Computed properties of Ca4ZnHg3As4 (P1)

This crystal was derived from CaZnAs (C2/m) by replacing 75% of the Zn by Hg in an ordered pattern.

Our DFT code relaxed the cell in r2SCAN, with our DFT code's soft PAW datasets, plane waves to 500 eV, Gaussian smearing of 0.02 eV. A copy was also relaxed with the hybrid HSE06 (VASP) and PBEsol (our DFT code).

Computing times, on virtual CPUs of a shared AMD EPYC server
Method | k-points | One run
r2SCAN (our DFT code) | 5×4×4 | 3.9 min on 1 CPU
r2SCAN (VASP) | 5×4×4 | not given
PBEsol (our DFT code) | 5×4×4 | 2.5 min on 1 CPU
HISS (our DFT code) | 3×2×2 | 2.2 min on 1 CPU
HSE06 (VASP) | 3×2×2 | not given
One run is the wall time to compute the 12-atom cell from scratch, at fixed geometry with those k-points, plus any analysis of its bands, orbitals and charges, which differs between methods. Semilocal runs correct the energies, forces and stresses of HISS (our DFT code) and HSE06 (VASP) for a coarse k-mesh, and a single run's time leaves them out.

Spin-orbit coupling is left out of the properties listed below, though the crystal holds Hg. The HSE06 k-mesh is coarse, which can put its gap about 0.05 eV off.

Band gap (eV): r2SCAN gives 0.51, HSE06 gives 0.78, PBEsol gives 0.26
Formation energy (eV/atom): r2SCAN gives −0.829, HSE06 gives −0.786, PBEsol gives −0.727
Volume per atom (Å³): r2SCAN gives 24.97, HSE06 gives 25.22, PBEsol gives 24.21
Bulk modulus (GPa): PBEsol gives 53
Harmonic-mean electron mass (m_e): r2SCAN gives 0.235
Harmonic-mean hole mass (m_e): r2SCAN gives 0.43

In r2SCAN the gap is indirect.

At 0 K, r2SCAN finds no imaginary vibration at the zone centre. Its r2SCAN energy of mixing from CaZnAs and CaHgAs in the C2/m structure is −10 meV/atom.

The crystal is triclinic (P1). Its primitive cell in fractional coordinates:
a, b, c = 5.576, 8.119, 8.115 Å; α, β, γ = 64.24°, 110.59°, 86.54°
Ca 0.7641 0.9072 0.7995
Ca 0.7692 0.419 0.2936
Ca 0.2552 0.0854 0.2105
Ca 0.2343 0.5815 0.7031
Hg 0.1847 0.1668 0.7654
Hg 0.2239 0.6551 0.2612
Hg 0.7754 0.8506 0.2315
Zn 0.7364 0.3479 0.7216
As 0.6553 0.7071 0.561
As 0.667 0.235 0.0418
As 0.3794 0.2689 0.4673
As 0.3551 0.7753 0.9435